Relaxed structures: CsZnInCl6

Films of CsZnInCl6 with (11-20) faces were cut to different thicknesses. Each has the bulk's composition, and bare surfaces. The in-plane lattice was held at the bulk's, and all atoms relaxed.

CsZnInCl6 (P312), relaxed in r2SCAN:
{"group": "P312", "cell": {"a": 6.478, "c": 7.916}, "sites": [["Cl", "6l", 0.0071, 0.3722, 0.3197], ["Cs", "1a", 0, 0, 0], ["In", "1f", "2/3", "1/3", 0.5], ["Zn", "1d", "1/3", "2/3", 0.5]]}

The (11-20) surface of CsZnInCl6 (P312), 6.5 Å film, relaxed in HSE06:
18
Lattice="7.8777 0 0 0 11.3244 0 0 0 18.6953" pbc="T T F"
Cl 1.969 8.493 5.914
Cl 3.133 3.469 6.909
Cs 0.688 5.674 7.795
Cl 4.572 11.157 7.807
Cl 1.26 0.291 7.863
In 2.749 9.492 7.895
Zn 3.117 1.68 8.144
Cl 4.613 7.714 8.269
Cl 6.366 2.989 8.929
Cl 1.512 8.652 9.766
Cl 3.265 2.052 10.426
Zn 4.761 7.342 10.551
In 5.129 3.83 10.8
Cl 6.617 5.953 10.833
Cs 7.19 0.012 10.901
Cl 3.306 5.495 10.889
Cl 4.744 9.131 11.786
Cl 5.908 2.831 12.782

The (11-20) surface of CsZnInCl6 (P312), 6.5 Å film, relaxed in PBEsol:
18
Lattice="7.7648 0 0 0 11.1731 0 0 0 18.6953" pbc="T T F"
Cl 1.822 8.382 5.966
Cl 3.187 3.444 6.986
Cl 4.535 10.984 7.818
Cl 1.242 0.345 7.907
Cs 0.812 5.601 7.921
In 2.658 9.369 7.934
Zn 3.135 1.654 8.187
Cl 4.463 7.546 8.243
Cl 6.342 2.955 8.879
Cl 1.423 8.542 9.817
Cl 3.302 1.96 10.453
Zn 4.63 7.24 10.508
Cs 6.953 0.014 10.775
In 5.107 3.782 10.761
Cl 6.523 5.932 10.788
Cl 3.23 5.398 10.877
Cl 4.578 9.03 11.71
Cl 5.943 2.795 12.729

The (11-20) surface of CsZnInCl6 (P312), 6.5 Å film, relaxed in r2SCAN:
18
Lattice="7.9152 0 0 0 11.2178 0 0 0 18.6953" pbc="T T F"
Cl 1.743 8.592 5.899
Cl 3.382 3.471 7.181
Cs 0.801 5.605 7.77
Cl 4.596 10.953 7.832
In 2.64 9.419 7.919
Cl 1.316 0.418 8.041
Cl 4.344 7.477 8.109
Zn 3.283 1.627 8.316
Cl 6.567 2.919 8.953
Cl 1.348 8.528 9.743
Zn 4.632 7.236 10.379
Cl 3.571 1.868 10.587
Cl 6.599 6.027 10.654
In 5.275 3.81 10.776
Cl 3.319 5.344 10.863
Cs 7.114 11.213 10.925
Cl 4.533 9.08 11.514
Cl 6.172 2.983 12.797

The (11-20) surface of CsZnInCl6 (P312), 9.7 Å film, relaxed in HSE06:
27
Lattice="7.8777 0 0 0 11.3244 0 0 0 21.9203" pbc="T T F"
Cl 2.671 3.171 5.96
Cl 2.469 7.893 6.194
Cl 1.332 11.123 7.274
Zn 2.857 1.57 7.415
Cs 0.299 5.263 7.413
Cl 4.678 0.051 7.463
In 3.209 9.422 7.821
Cl 5.079 8.017 8.751
Cl 5.54 3.611 9.165
Cl 2.398 2.288 9.577
Cl 2.536 5.884 10.048
Cl 2.299 9.319 10.09
Cs 0 0.421 10.96
In 3.939 3.952 10.96
Zn 3.939 7.62 10.96
Cl 5.579 9.319 11.83
Cl 5.342 5.884 11.872
Cl 5.48 2.288 12.343
Cl 2.338 3.611 12.756
Cl 2.799 8.017 13.17
In 4.668 9.422 14.1
Cl 3.2 0.051 14.457
Zn 5.02 1.57 14.505
Cs 7.578 5.263 14.507
Cl 6.546 11.123 14.646
Cl 5.409 7.893 15.727
Cl 5.207 3.171 15.96

The (11-20) surface of CsZnInCl6 (P312), 9.7 Å film, relaxed in PBEsol:
27
Lattice="7.7648 0 0 0 11.1731 0 0 0 21.9203" pbc="T T F"
Cl 2.518 3.056 5.869
Cl 2.215 7.75 6.305
Zn 2.69 1.542 7.395
Cl 1.138 10.987 7.39
Cl 4.491 0.069 7.474
Cs 0.343 5.052 7.538
In 3.024 9.296 7.886
Cl 4.922 7.895 8.739
Cl 5.468 3.433 9.192
Cl 2.229 2.43 9.47
Cl 2.437 5.85 10.138
Cl 2.225 9.253 10.2
Cs 0 0.527 10.96
In 3.882 3.922 10.96
Zn 3.882 7.574 10.96
Cl 5.54 9.253 11.72
Cl 5.327 5.85 11.782
Cl 5.536 2.43 12.45
Cl 2.297 3.433 12.728
Cl 2.843 7.895 13.181
In 4.741 9.296 14.034
Cl 3.274 0.069 14.446
Cs 7.422 5.052 14.383
Zn 5.075 1.542 14.526
Cl 6.627 10.987 14.531
Cl 5.55 7.75 15.616
Cl 5.247 3.056 16.051

The (11-20) surface of CsZnInCl6 (P312), 9.7 Å film, relaxed in r2SCAN:
27
Lattice="7.9152 0 0 0 11.2178 0 0 0 21.9203" pbc="T T F"
Cl 2.783 3.185 6.036
Cl 2.467 7.782 6.246
Cl 1.399 11.051 7.276
Cl 4.75 0.068 7.548
Zn 2.949 1.578 7.472
Cs 0.295 5.177 7.46
In 3.249 9.331 7.844
Cl 5.108 7.895 8.751
Cl 5.54 3.571 9.127
Cl 2.415 2.254 9.618
Cl 2.537 5.836 10.059
Cl 2.347 9.262 10.125
Cs 0 0.395 10.96
In 3.958 3.907 10.96
Zn 3.958 7.549 10.96
Cl 5.568 9.262 11.795
Cl 5.378 5.836 11.861
Cl 5.5 2.254 12.302
Cl 2.376 3.571 12.794
Cl 2.807 7.895 13.169
In 4.667 9.331 14.076
Cl 3.166 0.068 14.373
Zn 4.966 1.578 14.448
Cs 7.62 5.177 14.461
Cl 6.516 11.051 14.645
Cl 5.448 7.782 15.675
Cl 5.132 3.185 15.885

The (11-20) surface of CsZnInCl6 (P312), 12.9 Å film, relaxed in HSE06:
36
Lattice="7.8777 0 0 0 11.3244 0 0 0 25.1453" pbc="T T F"
Cl 2.863 3.324 6.18
Cl 2.965 7.907 6.172
Cl 1.569 11.177 7.142
Zn 3.028 1.638 7.538
Cs 0.492 5.489 7.52
Cl 4.868 0.099 7.559
In 3.397 9.458 7.881
Cl 5.337 8.229 9.027
Cl 5.918 3.433 9.114
Cl 2.609 2.156 9.754
Cl 2.988 5.718 9.933
Cl 2.159 9.112 9.904
Cs 7.475 0.143 10.259
In 4.313 3.812 10.914
Zn 4.223 7.499 11.108
Cl 5.661 5.754 11.912
Cl 5.333 1.929 12.254
Cl 5.205 9.381 12.261
Cl 2.673 3.719 12.884
Cl 2.545 7.591 12.891
Cl 2.217 0.092 13.234
Zn 3.655 1.837 14.037
In 3.565 9.474 14.231
Cs 0.403 5.805 14.886
Cl 4.889 0.056 15.212
Cl 5.719 3.45 15.241
Cl 5.269 7.818 15.392
Cl 1.96 9.095 16.032
Cl 2.54 2.567 16.119
In 4.481 3.796 17.264
Cl 3.01 5.761 17.586
Zn 4.849 7.3 17.607
Cs 7.386 11.152 17.625
Cl 6.309 5.514 18.003
Cl 4.913 2.245 18.974
Cl 5.014 8.986 18.965

The (11-20) surface of CsZnInCl6 (P312), 12.9 Å film, relaxed in PBEsol:
36
Lattice="7.7648 0 0 0 11.1731 0 0 0 25.1453" pbc="T T F"
Cl 2.883 3.321 6.333
Cl 2.896 7.764 6.272
Cl 1.578 11.041 7.247
Cl 4.865 0.14 7.65
Cs 0.495 5.384 7.629
Zn 3.037 1.634 7.669
In 3.401 9.333 7.948
Cl 5.348 8.112 9.048
Cl 5.878 3.328 9.142
Cl 2.562 2.111 9.853
Cl 2.974 5.651 9.919
Cl 2.21 8.989 10.012
Cs 7.393 0.118 10.288
In 4.288 3.762 10.949
Zn 4.137 7.429 11.094
Cl 5.614 5.717 11.912
Cl 5.115 9.289 12.229
Cl 5.278 1.85 12.26
Cl 2.65 3.702 12.916
Cl 2.487 7.436 12.885
Cl 2.151 0.13 13.233
Zn 3.628 1.842 14.051
In 3.477 9.348 14.196
Cs 0.372 5.705 14.857
Cl 5.555 3.402 15.134
Cl 4.791 0.065 15.226
Cl 5.203 7.697 15.292
Cl 1.886 8.915 16.003
Cl 2.417 2.525 16.097
In 4.363 3.746 17.197
Cl 2.9 5.726 17.496
Zn 4.728 7.221 17.476
Cs 7.27 10.971 17.517
Cl 6.187 5.455 17.899
Cl 4.882 8.907 18.812
Cl 4.868 2.177 18.873

The (11-20) surface of CsZnInCl6 (P312), 12.9 Å film, relaxed in r2SCAN:
36
Lattice="7.9152 0 0 0 11.2178 0 0 0 25.1453" pbc="T T F"
Cl 2.916 3.344 6.297
Cl 2.979 7.782 6.252
Cl 1.632 11.074 7.182
Cl 4.93 0.136 7.607
Zn 3.083 1.641 7.617
Cs 0.453 5.458 7.609
In 3.469 9.37 7.919
Cl 5.426 8.138 9.028
Cl 5.928 3.361 9.11
Cl 2.615 2.105 9.818
Cl 3.028 5.673 9.907
Cl 2.275 9.058 9.988
Cs 7.519 0.114 10.248
In 4.337 3.767 10.929
Zn 4.222 7.445 11.097
Cl 5.69 5.712 11.912
Cl 5.347 1.858 12.245
Cl 5.214 9.315 12.237
Cl 2.701 3.706 12.908
Cl 2.568 7.467 12.9
Cl 2.225 0.103 13.234
Zn 3.693 1.836 14.048
In 3.578 9.376 14.217
Cs 0.396 5.723 14.897
Cl 4.887 0.064 15.239
Cl 5.64 3.449 15.157
Cl 5.3 7.714 15.327
Cl 1.987 8.97 16.036
Cl 2.489 2.529 16.118
In 4.446 3.761 17.226
Cl 2.985 5.745 17.539
Zn 4.832 7.25 17.529
Cs 7.462 11.067 17.536
Cl 6.283 5.465 17.963
Cl 4.999 8.953 18.848
Cl 4.936 2.173 18.893
